Crystal record: CdMnS2 (R-3m)

CdMnS2 was modelled from CdMnSe2 (C2/m; itself made from MnS by substitution) by replacing Se by S.

Method
PBE: plane-wave DFT (VASP), gave the structure
MACE-MPA-0: machine-learned potential, relaxed for itself
PBEsol: all-electron DFT (FLEUR), at the PBE geometry

Computing times, on virtual CPUs of a shared server
Method | k-points | One run
PBE (VASP) | 10×10×10 | not given
PBEsol (FLEUR) | 10×10×10 | 7.7 min on 8 CPUs
MACE-MPA-0 | n/a | under 1 s on 1 CPU
One run is the wall time to compute the 8-atom cell from scratch, at fixed geometry with those k-points, plus any analysis of its bands, orbitals and charges, which differs between methods.

The formation energy's elemental references include antiferromagnetic fcc Mn and the S8 molecule. Bulk CdMnS2 was computed with one antiparallel order, which can lower its symmetry. At its relaxed geometry under PBE, the parallel order ends about 50 meV per magnetic atom higher, and no other order was tried.

Structure
The crystal is trigonal (R-3m). Its 8-atom cell in POSCAR format:
CdMnS2
1.0
0 3.2639 -1.8844
0 3.2639 1.8844
12.4002 -1.088 1.8844
Mn S Cd
2 4 2
Direct
0.5 0.25 0.25
0.5 0.75 0.75
0.7564 0.6218 0.1347
0.2436 0.8782 0.3653
0.7564 0.1218 0.6347
0.2436 0.3782 0.8653
0 0 0
0 0.5 0.5

Mn has 6 S at 2.60 Å; Cd has 6 S at 2.74 Å.

Properties
Property | Method and value
Band gap (eV) | PBE gives 0.26, PBEsol gives 0.15
Formation energy (eV/atom) | PBE gives −0.498, MACE-MPA-0 gives −0.516
Volume per atom (Å³) | PBE gives 19.07, MACE-MPA-0 gives 19.41
Bulk modulus (GPa) | MACE-MPA-0 gives 73

Local-orbital PBE in the program SIESTA disagrees on the formation energy, giving −0.669 eV/atom.

Stability
At 0 K, MACE-MPA-0 finds no imaginary vibration in a supercell of 32 atoms.